Relaxed structures: In3Ga2P3Sb2

One point defect at a time was put into In3Ga2P3Sb2: In-on-Ga antisite (site 1 of 2); P-on-Ga antisite (site 2 of 2); Ga-on-In antisite (next to 4 Sb). The perfect cell has 30 atoms. Its lattice was held, and the atoms relaxed.

In3Ga2P3Sb2 (Cm), relaxed in PBE (VASP):
{"group": "Cm", "cell": {"a": 7.4, "b": 4.272, "c": 17.82, "beta": 97.96}, "sites": [["Ga", "2a", 0.1049, 0.5, 0.8151], ["Ga", "2a", 0.4957, 0.5, 0.987], ["In", "2a", 0.2112, 0, 0.6327], ["In", "2a", 0.3005, 0.5, 0.4019], ["In", "2a", 0.3897, 0, 0.1693], ["P", "2a", 0.0409, 0, 0.123], ["P", "2a", 0.1504, 0.5, 0.9507], ["P", "2a", 0.259, 0, 0.7773], ["Sb", "2a", 0.3541, 0.5, 0.5615], ["Sb", "2a", 0.4437, 0, 0.3318]]}

A neutral In-on-Ga antisite (site 1 of 2) in In3Ga2P3Sb2 (Cm), 30-atom cell, relaxed in PBE (VASP):
30
Lattice="0 7.3996 0 6.4083 3.6998 0 -2.1361 -1.2333 -17.648" pbc="T T T"
Ga 0.001 2.466 -17.41
In 4.272 2.467 -17.39
Ga 2.136 6.167 -17.41
P 2.031 1.173 -16.74
P 0.107 4.872 -16.741
P 4.273 5.056 -16.741
Ga 2.111 1.219 -14.354
Ga 0.025 4.917 -14.355
Ga 4.271 4.962 -14.355
P -0.016 -0.009 -13.704
P 2.151 3.691 -13.698
P 4.272 7.417 -13.698
In -0.012 -0.007 -11.16
In 2.151 3.693 -11.151
In 4.273 7.416 -11.151
Sb 0.001 2.464 -9.923
Sb 4.277 2.469 -9.882
Sb 2.134 6.169 -9.923
In 0 2.459 -7.117
In 4.28 2.471 -7.077
In 2.129 6.17 -7.117
Sb 2.136 1.233 -5.877
Sb 0.009 4.916 -5.877
Sb 4.262 4.949 -5.877
In 2.151 1.242 -3.02
In 0.001 4.911 -3.019
In 4.253 4.945 -3.019
P -0.003 -0.002 -2.308
P 2.136 3.698 -2.167
P 4.271 7.401 -2.167

A neutral P-on-Ga antisite (site 2 of 2) in In3Ga2P3Sb2 (Cm), 30-atom cell, relaxed in PBE (VASP):
30
Lattice="0 7.3996 0 6.4083 3.6998 0 -2.1361 -1.2333 -17.648" pbc="T T T"
Ga 0.022 2.479 -17.382
Ga 2.122 6.18 -17.379
Ga 4.277 9.847 -17.379
P 2.141 1.236 -16.786
P 0.005 4.936 -16.786
P 4.284 4.94 -16.582
Ga 2.127 1.234 -14.418
Ga -0.004 4.925 -14.418
P 4.29 4.943 -14.292
P 2.007 3.625 -13.775
P 0.104 7.342 -13.786
P 4.274 7.519 -13.786
In 0.005 0.006 -11.223
In 2.112 3.686 -11.218
In 4.28 7.401 -11.223
Sb 4.269 2.472 -9.96
Sb 2.14 6.161 -9.96
Sb -0.013 2.459 -9.92
In -0.004 2.464 -7.076
In 4.273 2.47 -7.123
In 2.14 6.166 -7.123
Sb 0.001 4.949 -5.852
Sb 2.15 8.626 -5.852
Sb 4.258 4.925 -5.841
In 4.256 4.924 -2.95
In 0.001 4.953 -2.958
In 2.154 8.623 -2.958
P 0.002 0.029 -2.14
P 2.112 3.686 -2.142
P 4.298 7.386 -2.14

A neutral Ga-on-In antisite (next to 4 Sb) in In3Ga2P3Sb2 (Cm), 30-atom cell, relaxed in PBE (VASP):
30
Lattice="0 7.3996 0 6.4083 3.6998 0 -2.1361 -1.2333 -17.648" pbc="T T T"
Ga -0.003 2.468 -17.437
Ga 4.275 2.468 -17.432
Ga 2.136 6.163 -17.437
P 2.133 1.232 -16.784
P 0.004 4.932 -16.777
P 4.273 4.937 -16.777
Ga 2.137 1.234 -14.38
Ga -0.003 4.934 -14.375
Ga 4.272 4.93 -14.375
P -0.01 -0.006 -13.692
P 2.146 3.693 -13.692
P 4.271 7.411 -13.692
In -0.037 -0.022 -11.128
In 2.179 3.676 -11.129
In 4.273 7.448 -11.129
Sb 0 2.468 -9.909
Sb 2.138 6.166 -9.909
Sb 4.275 2.468 -9.731
In -0.001 2.467 -7.087
In 2.136 6.166 -7.087
Ga 4.271 2.466 -7.019
Sb 2.219 1.281 -5.92
Sb 4.272 4.835 -5.921
Sb -0.085 4.982 -5.921
In 2.145 1.239 -3.032
In -0.01 4.939 -3.032
In 4.272 4.921 -3.032
P 0.006 0.004 -2.195
P 2.128 3.704 -2.199
P 4.272 7.391 -2.199
